Relaxed structures: Ca2Pt3AlGe4

One point defect at a time was put into Ca2Pt3AlGe4: Pt vacancy (8-fold site); Ge interstitial; H interstitial. The perfect cell has 30 atoms. Its lattice was held, and the atoms relaxed.

Ca2Pt3AlGe4 (P-4m2), relaxed in r2SCAN+SOC:
{"group": "P-4m2", "cell": {"a": 4.157, "c": 10.826}, "sites": [["Al", "1b", 0.5, 0.5, 0], ["Ca", "2g", 0, 0.5, 0.7499], ["Ge", "1c", 0.5, 0.5, 0.5], ["Ge", "1d", 0, 0, 0.5], ["Ge", "2g", 0, 0.5, 0.1433], ["Pt", "1a", 0, 0, 0], ["Pt", "2g", 0, 0.5, 0.3713]]}

A neutral Pt vacancy (8-fold site) in Ca2Pt3AlGe4 (P-4m2), 30-atom cell, relaxed in r2SCAN:
{"group": "C222", "cell": {"a": 5.875, "b": 17.625, "c": 10.871}, "sites": [["Al", "2b", 0, 0.5, 0], ["Al", "4g", 0, 0.1707, 0], ["Ca", "4k", 0.25, 0.25, 0.7442], ["Ca", "8l", 0.2498, 0.0832, 0.2468], ["Ge", "2c", 0, 0.5, 0.5], ["Ge", "2d", 0, 0, 0.5], ["Ge", "4h", 0, 0.164, 0.5], ["Ge", "4h", 0, 0.3363, 0.5], ["Ge", "4k", 0.25, 0.25, 0.1496], ["Ge", "8l", 0.2456, 0.4134, 0.8621], ["Pt", "4g", 0, 0.3258, 0], ["Pt", "4k", 0.25, 0.25, 0.3764], ["Pt", "8l", 0.2497, 0.0815, 0.6338]]}

A neutral Pt vacancy (8-fold site) in Ca2Pt3AlGe4 (P-4m2), 30-atom cell, relaxed in PBEsol:
{"group": "C222", "cell": {"a": 5.828, "b": 17.483, "c": 10.899}, "sites": [["Al", "2b", 0, 0.5, 0], ["Al", "4g", 0, 0.1706, 0], ["Ca", "4k", 0.25, 0.25, 0.7462], ["Ca", "8l", 0.2491, 0.4166, 0.2463], ["Ge", "2c", 0, 0.5, 0.5], ["Ge", "2d", 0, 0, 0.5], ["Ge", "4h", 0, 0.1643, 0.5], ["Ge", "4h", 0, 0.336, 0.5], ["Ge", "4k", 0.25, 0.25, 0.1494], ["Ge", "8l", 0.2481, 0.4142, 0.8617], ["Pt", "4g", 0, 0.3268, 0], ["Pt", "4k", 0.25, 0.25, 0.3741], ["Pt", "8l", 0.2495, 0.0817, 0.6352]]}

A neutral Ge interstitial in Ca2Pt3AlGe4 (P-4m2), 30-atom cell, relaxed in r2SCAN:
31
Lattice="4.1542 4.1542 0 -8.3084 4.1542 0 0 0 10.871" pbc="T T T"
Pt -4.047 4.193 0.018
Pt -0.006 4.426 0.01
Ge 2.11 4.102 1.439
Ge -6.125 4.063 1.526
Ge -2.028 4.122 1.579
Ca 0.068 1.952 1.822
Ca -4.141 2.092 2.745
Ca -4.146 6.222 2.821
Pt -1.445 0.819 3.793
Ge 0.917 3.423 3.98
Pt -1.822 3.954 4.006
Pt -6.28 4.141 3.974
Ge -4.082 4.102 5.255
Ge -2.057 6.156 5.333
Ge -8.28 4.166 5.568
Ge -2.04 2.124 5.746
Ge -6.377 6.033 5.658
Ge -0.188 4.089 6.025
Pt -4.168 6.15 6.69
Pt -4.215 2.186 6.841
Pt -0.037 1.939 7.253
Ca -6.29 4.106 8.199
Ca -2.102 4.118 8.288
Ca 2.061 4.097 8.345
Ge -4.114 6.096 9.111
Ge -4.298 2.174 9.249
Ge 0.013 2.041 9.667
Pt -4.034 7.963 10.81
Al -2.36 2.13 10.852
Al -5.88 6.114 10.865
Al -2.146 6.141 10.864

A neutral Ge interstitial in Ca2Pt3AlGe4 (P-4m2), 30-atom cell, relaxed in PBEsol:
31
Lattice="4.1209 4.1209 0 -8.2418 4.1209 0 0 0 10.8986" pbc="T T T"
Pt -4.054 4.127 0.032
Ge 2.089 4.066 1.453
Ge -6.107 4.039 1.555
Ge -2.025 4.11 1.587
Ca 0.022 1.961 1.801
Ca -4.074 2.077 2.759
Ca -4.114 6.158 2.793
Pt -1.286 0.673 3.811
Ge 0.919 3.364 3.94
Pt -1.777 3.943 4.004
Pt -6.347 4.194 3.977
Ge -4.081 4.087 5.188
Ge -2.052 6.142 5.317
Ge -2.017 2.067 5.687
Ge -6.313 6.033 5.727
Ge -4.083 8.221 5.718
Ge -0.159 4.075 6.026
Pt -4.179 2.217 6.829
Pt -4.103 6.022 6.766
Pt -0.062 1.954 7.287
Ca -6.248 4.078 8.254
Ca -2.072 4.08 8.305
Ca 2.048 4.066 8.382
Ge -4.25 2.149 9.235
Ge -4.068 6.028 9.173
Ge 0.001 2.026 9.691
Pt -3.999 7.919 10.835
Al -2.352 2.117 10.878
Pt -0.021 4.376 10.89
Al -5.865 6.067 10.89
Al -2.09 6.114 10.894

A neutral H interstitial in Ca2Pt3AlGe4 (P-4m2), 30-atom cell, relaxed in r2SCAN:
31
Lattice="4.1542 4.1542 0 -8.3084 4.1542 0 0 0 10.871" pbc="T T T"
Al -2.131 2.135 0.012
Al 2.077 2.077 0.024
Pt -4.138 4.075 0.025
Pt -0.016 4.233 0.025
Al -2.023 6.173 0.012
Ge -6.236 4.131 1.54
Ge 2.082 4.178 1.54
Ge -2.077 4.154 1.619
Ca 0.006 2.113 2.659
Ca -4.16 6.196 2.659
Ca -4.154 2.077 2.777
Pt -6.314 4.029 3.998
Pt 2.159 4.279 3.998
Pt -2.077 4.154 4.097
Ge 2.077 2.077 5.085
Ge -4.213 4.137 5.417
Ge 0.059 4.171 5.417
Ge 0 0 5.528
Ge -1.965 2.105 5.547
Ge -2.189 6.204 5.547
Pt -4.154 2.077 6.813
Pt 0.243 2.121 6.894
Pt -4.398 6.187 6.894
H 2.077 2.077 7.272
Ca -2.077 4.154 8.121
Ca -6.278 4.045 8.235
Ca 2.124 4.264 8.235
Ge -4.154 2.077 9.274
Ge -0.015 2.126 9.383
Ge -4.139 6.183 9.383
Pt 0 0 10.866

A neutral H interstitial in Ca2Pt3AlGe4 (P-4m2), 30-atom cell, relaxed in PBEsol:
31
Lattice="4.1209 4.1209 0 -8.2418 4.1209 0 0 0 10.8986" pbc="T T T"
Al -2.091 2.124 0.01
Al 2.06 2.06 0.024
Pt -4.098 4.066 0.028
Pt -0.023 4.176 0.028
Al -2.03 6.118 0.01
Ge -6.19 4.092 1.543
Ge 2.069 4.149 1.543
Ge -2.06 4.121 1.635
Ca 0.016 2.097 2.657
Ca -4.137 6.144 2.657
Ca -4.121 2.06 2.76
Pt -6.268 3.987 3.987
Pt 2.147 4.255 3.987
Pt -2.06 4.121 4.094
Ge 2.06 2.06 5.099
Ge -4.186 4.091 5.426
Ge 0.065 4.151 5.426
Ge 0 0 5.543
Ge -1.956 2.092 5.567
Ge -2.165 6.149 5.567
Pt -4.121 2.06 6.869
Pt 0.241 2.112 6.917
Pt -4.362 6.13 6.917
H 2.06 2.06 7.322
Ca -2.06 4.121 8.157
Ca -6.227 4.007 8.268
Ca 2.106 4.235 8.268
Ge -4.121 2.06 9.315
Ge -0.006 2.106 9.385
Ge -4.115 6.136 9.385
Pt 0 0 10.882

A neutral H interstitial in Ca2Pt3AlGe4 (P-4m2), 30-atom cell, relaxed in r2SCAN+SOC:
31
Lattice="4.157 4.157 0 -8.3139 4.157 0 0 0 10.8256" pbc="T T T"
Pt 0 0 -0.001
Al -2.144 2.127 0.013
Al 2.078 2.078 0.024
Pt -4.155 4.066 0.024
Pt -0.002 4.248 0.024
Al -2.013 6.187 0.013
Ge -6.244 4.138 1.539
Ge 2.087 4.176 1.539
Ge -2.078 4.157 1.603
Ca 0.002 2.115 2.652
Ca -4.159 6.199 2.652
Ca -4.157 2.078 2.773
Pt -6.319 4.039 3.993
Pt 2.162 4.275 3.993
Pt -2.078 4.157 4.078
Ge 2.078 2.078 5.071
Ge -4.214 4.141 5.39
Ge 0.057 4.173 5.39
Ge 0 0 5.512
Ge -1.966 2.107 5.52
Ge -2.191 6.207 5.52
Pt -4.157 2.078 6.772
Pt 0.238 2.124 6.862
Pt -4.395 6.189 6.862
H 2.078 2.078 7.239
Ca -2.078 4.157 8.085
Ca -6.283 4.05 8.196
Ca 2.126 4.264 8.196
Ge -4.157 2.078 9.224
Ge -0.021 2.13 9.347
Ge -4.136 6.184 9.347
